Crystal record: Mg4HfSnO8 (C2/m)

This crystal was built from Mg4HfTiO8 (C2/m; itself made from Mg2TiO4 by substitution) by replacing Ti by Sn.

We optimised the atoms and lattice with plane-wave r2SCAN in our DFT code, keeping the symmetry. We then ran the hybrid HSE06+D3(BJ) (our DFT code) on the result. For comparison we relaxed it with PBEsol (VASP) and the machine-learned potential MACE-MPA-0.

Computing times, on virtual CPUs of a shared Intel Xeon (Granite Rapids) server
Method | k-points | One run
r2SCAN (our DFT code) | 5×5×5 | 3.1 min on 1 CPU
r2SCAN (VASP) | 5×5×5 | not given
PBEsol (VASP) | 5×5×5 | not given
r2SCAN+rVV10 (our DFT code) | 5×5×5 | 81 s on 1 CPU
HSE06+D3(BJ) (our DFT code) | 3×3×3 | 85 s on 4 CPUs
MACE-MPA-0 | n/a | under 1 s on 1 CPU
One run is the wall time to compute the 14-atom cell from scratch, at fixed geometry with those k-points, plus any analysis of its bands, orbitals and charges, which differs between methods.

data_Mg4HfSnO8
_symmetry_space_group_name_H-M 'C2/m'
_symmetry_Int_Tables_number 12
_cell_length_a 10.64
_cell_length_b 6.058
_cell_length_c 6.234
_cell_angle_alpha 90
_cell_angle_beta 125.85
_cell_angle_gamma 90
loop_
_atom_site_label
_atom_site_fract_x
_atom_site_fract_y
_atom_site_fract_z
O1 0.496 0.2335 0.2459
O2 0.265 0 0.249
O3 0.7374 0 0.2181
Mg1 0.1353 0 0.3893
Mg2 0.25 0.25 0
Sn1 0 0.5 0.5
Hf1 0 0.5 0

Hf has 6 O at 2.05 to 2.10 Å; Sn has 6 O at 2.03 to 2.11 Å.

Property | Method and value
Band gap (eV) | r2SCAN gives 3.81, HSE06+D3(BJ) gives 4.85, PBEsol gives 3.05
Formation energy (eV/atom) | r2SCAN gives −2.871, PBEsol gives −2.744, MACE-MPA-0 gives −2.785
Volume per atom (Å³) | r2SCAN gives 11.63, PBEsol gives 11.62, MACE-MPA-0 gives 12.01
Bulk modulus (GPa) | MACE-MPA-0 gives 137
Harmonic-mean electron mass (m_e) | r2SCAN gives 0.376, PBEsol gives 0.355

In r2SCAN the gap is nearly direct; the valence edge is mainly O p.

At 0 K, MACE-MPA-0 finds no imaginary vibration at the zone centre.